Relaxed structures: CuF3

In CuF3, one Cu atom in 8 was replaced by Cd or Pt. All runs used one cell of 32 atoms, in which the atoms and the lattice relaxed.

CuF3 (Im-3), relaxed in BEEF-vdW (VASP):
{"group": "Im-3", "cell": {"a": 7.449}, "sites": [["Cu", "8c", 0.25, 0.25, 0.25], ["F", "24g", 0, 0.2011, 0.292]]}

CuF3 (Im-3), relaxed in r2SCAN+D3(BJ) (our DFT code):
{"group": "Im-3", "cell": {"a": 7.256}, "sites": [["Cu", "8c", 0.25, 0.25, 0.25], ["F", "24g", 0, 0.2051, 0.2889]]}

CuF3 (Im-3), relaxed in HSE06 (our DFT code):
{"group": "Im-3", "cell": {"a": 7.442}, "sites": [["Cu", "8c", 0.25, 0.25, 0.25], ["F", "24g", 0, 0.2345, 0.2647]]}

Cd substituting for Cu in CuF3 (Im-3), 1 in 8, relaxed in r2SCAN (our DFT code):
{"group": "R-3", "cell": {"a": 10.402, "c": 12.985}, "sites": [["Cd", "3a", 0, 0, 0], ["Cu", "3b", 0, 0, 0.5], ["Cu", "9d", 0, 0.5, 0.5], ["Cu", "9e", 0, 0.5, 0], ["F", "18f", 0.0189, 0.785, 0.2292], ["F", "18f", 0.0204, 0.7416, 0.7234], ["F", "18f", 0.0307, 0.8492, 0.9046], ["F", "18f", 0.0675, 0.8995, 0.4175]]}

Cd substituting for Cu in CuF3 (Im-3), 1 in 8, relaxed in PBEsol (our DFT code):
{"group": "R-3", "cell": {"a": 10.433, "c": 12.925}, "sites": [["Cd", "3a", 0, 0, 0], ["Cu", "3b", 0, 0, 0.5], ["Cu", "9d", 0, 0.5, 0.5], ["Cu", "9e", 0, 0.5, 0], ["F", "18f", 0.0232, 0.784, 0.2282], ["F", "18f", 0.0248, 0.7468, 0.7231], ["F", "18f", 0.0303, 0.8499, 0.9054], ["F", "18f", 0.06, 0.8926, 0.4171]]}

Cd substituting for Cu in CuF3 (Im-3), 1 in 8, relaxed in BEEF-vdW (VASP):
{"group": "R-3", "cell": {"a": 10.633, "c": 13.205}, "sites": [["Cd", "3a", 0, 0, 0], ["Cu", "3b", 0, 0, 0.5], ["Cu", "9d", 0, 0.5, 0.5], ["Cu", "9e", 0, 0.5, 0], ["F", "18f", 0.0261, 0.7853, 0.2245], ["F", "18f", 0.0269, 0.7508, 0.7187], ["F", "18f", 0.0271, 0.8459, 0.9049], ["F", "18f", 0.0518, 0.8849, 0.4167]]}

Cd substituting for Cu in CuF3 (Im-3), 1 in 8, relaxed in r2SCAN+D3(BJ) (our DFT code):
{"group": "R-3", "cell": {"a": 10.35, "c": 12.901}, "sites": [["Cd", "3a", 0, 0, 0], ["Cu", "3b", 0, 0, 0.5], ["Cu", "9d", 0, 0.5, 0.5], ["Cu", "9e", 0, 0.5, 0], ["F", "18f", 0.0218, 0.7849, 0.226], ["F", "18f", 0.0233, 0.7465, 0.7201], ["F", "18f", 0.0283, 0.8469, 0.9044], ["F", "18f", 0.0589, 0.8914, 0.4172]]}

Cd substituting for Cu in CuF3 (Im-3), 1 in 8, relaxed in HSE06 (our DFT code) (doubtful: the cells may differ in a second way, such as a distortion that only some of them made, so their differences needn't come from the stated change):
{"group": "R-3", "cell": {"a": 10.294, "c": 13.462}, "sites": [["Cd", "3a", 0, 0, 0], ["Cu", "3b", 0, 0, 0.5], ["Cu", "9d", 0, 0.5, 0.5], ["Cu", "9e", 0, 0.5, 0], ["F", "18f", 0, 0.1999, 0.7686], ["F", "18f", 0.0107, 0.3088, 0.2722], ["F", "18f", 0.0325, 0.8431, 0.9067], ["F", "18f", 0.0396, 0.1604, 0.42]]}

Pt substituting for Cu in CuF3 (Im-3), 1 in 8, relaxed in r2SCAN (our DFT code):
{"group": "R-3", "cell": {"a": 10.324, "c": 12.839}, "sites": [["Cu", "3b", 0, 0, 0.5], ["Cu", "9d", 0, 0.5, 0.5], ["Cu", "9e", 0, 0.5, 0], ["F", "18f", 0.0034, 0.85, 0.9142], ["F", "18f", 0.02, 0.7738, 0.2269], ["F", "18f", 0.029, 0.7544, 0.7264], ["F", "18f", 0.0554, 0.8884, 0.4158], ["Pt", "3a", 0, 0, 0]]}

Pt substituting for Cu in CuF3 (Im-3), 1 in 8, relaxed in PBEsol (our DFT code):
{"group": "R-3", "cell": {"a": 10.343, "c": 12.842}, "sites": [["Cu", "3b", 0, 0, 0.5], ["Cu", "9d", 0, 0.5, 0.5], ["Cu", "9e", 0, 0.5, 0], ["F", "18f", 0.0026, 0.85, 0.9145], ["F", "18f", 0.0217, 0.7733, 0.2254], ["F", "18f", 0.0297, 0.7565, 0.7252], ["F", "18f", 0.051, 0.8846, 0.4157], ["Pt", "3a", 0, 0, 0]]}

Pt substituting for Cu in CuF3 (Im-3), 1 in 8, relaxed in BEEF-vdW (VASP):
{"group": "R-3", "cell": {"a": 10.564, "c": 13.142}, "sites": [["Cu", "3b", 0, 0, 0.5], ["Cu", "9d", 0, 0.5, 0.5], ["Cu", "9e", 0, 0.5, 0], ["F", "18f", 0.0018, 0.1515, 0.0847], ["F", "18f", 0.0236, 0.7721, 0.2225], ["F", "18f", 0.0334, 0.7612, 0.7232], ["F", "18f", 0.0457, 0.8796, 0.415], ["Pt", "3a", 0, 0, 0]]}

Pt substituting for Cu in CuF3 (Im-3), 1 in 8, relaxed in r2SCAN+D3(BJ) (our DFT code):
{"group": "R-3", "cell": {"a": 10.271, "c": 12.782}, "sites": [["Cu", "3b", 0, 0, 0.5], ["Cu", "9d", 0, 0.5, 0.5], ["Cu", "9e", 0, 0.5, 0], ["F", "18f", 0.0019, 0.8485, 0.9139], ["F", "18f", 0.0222, 0.7735, 0.2249], ["F", "18f", 0.031, 0.7574, 0.7245], ["F", "18f", 0.0504, 0.8839, 0.4155], ["Pt", "3a", 0, 0, 0]]}
